Relaxed structures: HfZrAg

The Zr and Hf atoms of HfZrAg were arranged in different patterns on the sites that they share. All patterns used one cell of 12 atoms with 8 of these sites, and the atoms and the lattice relaxed.

HfZrAg (P4/mmm), relaxed in PBEsol (VASP):
{"group": "P4/mmm", "cell": {"a": 3.193, "c": 11.893}, "sites": [["Ag", "1a", 0, 0, 0], ["Ag", "1d", 0.5, 0.5, 0.5], ["Hf", "2g", 0, 0, 0.3385], ["Zr", "2h", 0.5, 0.5, 0.166]]}

HfZrAg (Immm), relaxed in PBEsol (VASP):
{"group": "Immm", "cell": {"a": 4.514, "b": 4.516, "c": 23.79}, "sites": [["Ag", "2b", 0, 0.5, 0.5], ["Ag", "2d", 0, 0.5, 0], ["Ag", "4i", 0, 0, 0.25], ["Hf", "4i", 0, 0, 0.0818], ["Hf", "4j", 0, 0.5, 0.3321], ["Zr", "4i", 0, 0, 0.4182], ["Zr", "4j", 0, 0.5, 0.1685]]}

HfZrAg (P4/nmm), relaxed in r2SCAN (VASP):
{"group": "P4/nmm", "origin": 2, "cell": {"a": 3.224, "c": 12.017}, "sites": [["Ag", "2c", 0.25, 0.25, 0.2576], ["Hf", "2c", 0.25, 0.25, 0.5839], ["Zr", "2c", 0.25, 0.25, 0.9114]]}

HfZrAg (P4/nmm), relaxed in PBEsol (VASP):
{"group": "P4/nmm", "origin": 2, "cell": {"a": 3.179, "c": 11.985}, "sites": [["Ag", "2c", 0.25, 0.25, 0.2568], ["Hf", "2c", 0.25, 0.25, 0.5841], ["Zr", "2c", 0.25, 0.25, 0.9112]]}
